Relaxed structures: MgSn3O4

A uniaxial stress strained MgSn3O4 along [001]. Positive strain is tensile. Indices refer to the conventional cell of the ordered crystal (Cm). The atoms and the rest of the lattice relaxed, so that the only stress is the imposed one.

MgSn3O4 (Cm), -1.2% uniaxial strain along [001], relaxed in PBE+D3(BJ) (doubtful):
{"group": "Cm", "cell": {"a": 5.159, "b": 4.376, "c": 11.361, "beta": 99.22}, "sites": [["Mg", "2a", 0.2566, 0, 0.7788], ["O", "2a", 0.096, 0, 0.3281], ["O", "2a", 0.198, 0.5, 0.4623], ["O", "2a", 0.3508, 0, 0.9535], ["O", "2a", 0.361, 0.5, 0.7938], ["Sn", "2a", 0.1182, 0, 0.5151], ["Sn", "2a", 0.1659, 0.5, 0.2593], ["Sn", "2a", 0.4534, 0.5, 0.9922]]}

MgSn3O4 (Cm), +1.2% uniaxial strain along [001], relaxed in PBE+D3(BJ) (doubtful):
{"group": "Cm", "cell": {"a": 5.174, "b": 4.349, "c": 11.637, "beta": 100.39}, "sites": [["Mg", "2a", 0.2502, 0, 0.7796], ["O", "2a", 0.0934, 0, 0.33], ["O", "2a", 0.2014, 0.5, 0.461], ["O", "2a", 0.3518, 0, 0.9513], ["O", "2a", 0.3576, 0.5, 0.794], ["Sn", "2a", 0.1232, 0, 0.5145], ["Sn", "2a", 0.1637, 0.5, 0.2619], ["Sn", "2a", 0.4588, 0.5, 0.9907]]}

MgSn3O4 (Cm), +2.4% uniaxial strain along [001], relaxed in PBE+D3(BJ) (doubtful):
{"group": "Cm", "cell": {"a": 5.176, "b": 4.34, "c": 11.776, "beta": 101.14}, "sites": [["Mg", "2a", 0.2493, 0.5, 0.2201], ["O", "2a", 0.1411, 0, 0.2061], ["O", "2a", 0.1429, 0.5, 0.05], ["O", "2a", 0.3006, 0, 0.5394], ["O", "2a", 0.4122, 0.5, 0.669], ["Sn", "2a", 0.034, 0, 0.0102], ["Sn", "2a", 0.3428, 0, 0.7365], ["Sn", "2a", 0.3772, 0.5, 0.4857]]}

MgSn3O4 (Cm), +2.4% uniaxial strain along [001], other dimensions held, relaxed in PBE+D3(BJ) (doubtful):
{"group": "Cm", "cell": {"a": 5.169, "b": 4.363, "c": 11.775, "beta": 100.02}, "sites": [["Mg", "2a", 0.2528, 0, 0.78], ["O", "2a", 0.0928, 0, 0.3314], ["O", "2a", 0.1989, 0.5, 0.4609], ["O", "2a", 0.3527, 0, 0.9495], ["O", "2a", 0.3597, 0.5, 0.7938], ["Sn", "2a", 0.1207, 0, 0.5141], ["Sn", "2a", 0.1637, 0.5, 0.2646], ["Sn", "2a", 0.4587, 0.5, 0.9888]]}
